Relaxed structures: VB2

Shear strain was applied to VB2 between [0001] and [1-100]. The strain is the decrease of the right angle between them, in hundredths of a radian. Only the atoms relaxed in the strained cells.

VB2 (P6/mmm), +1.5% shear strain between [0001] and [1-100], relaxed in r2SCAN (our DFT code):
{"group": "C2/m", "cell": {"a": 5.17, "b": 2.985, "c": 3.014, "beta": 90.86}, "sites": [["B", "4i", 0.1667, 0.5, 0.5], ["V", "2a", 0, 0, 0]]}

VB2 (P6/mmm), +1.5% shear strain between [0001] and [1-100], relaxed in PBEsol (our DFT code):
{"group": "C2/m", "cell": {"a": 5.163, "b": 2.981, "c": 2.988, "beta": 90.86}, "sites": [["B", "4i", 0.1667, 0.5, 0.5], ["V", "2a", 0, 0, 0]]}

VB2 (P6/mmm), +1.5% shear strain between [0001] and [1-100], relaxed in LDA (VASP):
{"group": "C2/m", "cell": {"a": 5.135, "b": 2.964, "c": 2.971, "beta": 90.86}, "sites": [["B", "4i", 0.1667, 0.5, 0.5], ["V", "2a", 0, 0, 0]]}

VB2 (P6/mmm), +1.5% shear strain between [0001] and [1-100], relaxed in HSE06 (our DFT code):
{"group": "C2/m", "cell": {"a": 5.155, "b": 2.976, "c": 2.979, "beta": 90.86}, "sites": [["B", "4i", 0.1667, 0.5, 0.5], ["V", "2a", 0, 0, 0]]}

VB2 (P6/mmm), +3% shear strain between [0001] and [1-100], relaxed in r2SCAN (our DFT code):
{"group": "C2/m", "cell": {"a": 5.171, "b": 2.985, "c": 3.015, "beta": 91.72}, "sites": [["B", "4i", 0.1666, 0.5, 0.5], ["V", "2a", 0, 0, 0]]}

VB2 (P6/mmm), +3% shear strain between [0001] and [1-100], relaxed in PBEsol (our DFT code):
{"group": "C2/m", "cell": {"a": 5.163, "b": 2.981, "c": 2.988, "beta": 91.72}, "sites": [["B", "4i", 0.1666, 0.5, 0.5], ["V", "2a", 0, 0, 0]]}

VB2 (P6/mmm), +3% shear strain between [0001] and [1-100], relaxed in LDA (VASP):
{"group": "C2/m", "cell": {"a": 5.135, "b": 2.964, "c": 2.971, "beta": 91.72}, "sites": [["B", "4i", 0.1666, 0.5, 0.5], ["V", "2a", 0, 0, 0]]}

VB2 (P6/mmm), +3% shear strain between [0001] and [1-100], relaxed in HSE06 (our DFT code):
{"group": "C2/m", "cell": {"a": 5.155, "b": 2.976, "c": 2.979, "beta": 91.72}, "sites": [["B", "4i", 0.1666, 0.5, 0.5], ["V", "2a", 0, 0, 0]]}

VB2 (P6/mmm), +4.5% shear strain between [0001] and [1-100], relaxed in r2SCAN (our DFT code):
{"group": "C2/m", "cell": {"a": 5.172, "b": 2.985, "c": 3.015, "beta": 92.58}, "sites": [["B", "4i", 0.1666, 0.5, 0.5], ["V", "2a", 0, 0, 0]]}

VB2 (P6/mmm), +4.5% shear strain between [0001] and [1-100], relaxed in PBEsol (our DFT code):
{"group": "C2/m", "cell": {"a": 5.164, "b": 2.981, "c": 2.988, "beta": 92.58}, "sites": [["B", "4i", 0.1666, 0.5, 0.5], ["V", "2a", 0, 0, 0]]}

VB2 (P6/mmm), +4.5% shear strain between [0001] and [1-100], relaxed in LDA (VASP):
{"group": "C2/m", "cell": {"a": 5.136, "b": 2.964, "c": 2.972, "beta": 92.58}, "sites": [["B", "4i", 0.1666, 0.5, 0.5], ["V", "2a", 0, 0, 0]]}

VB2 (P6/mmm), +4.5% shear strain between [0001] and [1-100], relaxed in HSE06 (our DFT code):
{"group": "C2/m", "cell": {"a": 5.156, "b": 2.976, "c": 2.98, "beta": 92.58}, "sites": [["B", "4i", 0.1666, 0.5, 0.5], ["V", "2a", 0, 0, 0]]}
